Relaxed structures: Zn3SSeTe

In Zn3SSeTe, every Zn atom was replaced by Mg or Cd. Each began in the structure of Zn3SSeTe, and the atoms and the lattice relaxed within its symmetry.

Zn3SSeTe (Imm2), relaxed in PBE (SIESTA):
{"group": "Imm2", "cell": {"a": 4.129, "b": 4.13, "c": 17.404}, "sites": [["S", "2a", 0, 0, 0.7548], ["Se", "2a", 0, 0, 0.4089], ["Te", "2a", 0, 0, 0.0863], ["Zn", "2b", 0, 0.5, 0.3271], ["Zn", "2b", 0, 0.5, 0.6819], ["Zn", "2b", 0, 0.5, 0.991]]}

Mg3SSeTe (Imm2), relaxed in PBE (SIESTA):
{"group": "Imm2", "cell": {"a": 4.329, "b": 4.332, "c": 18.146}, "sites": [["Mg", "2b", 0, 0.5, 0.3271], ["Mg", "2b", 0, 0.5, 0.6828], ["Mg", "2b", 0, 0.5, 0.9902], ["S", "2a", 0, 0, 0.7553], ["Se", "2a", 0, 0, 0.4081], ["Te", "2a", 0, 0, 0.0865]]}
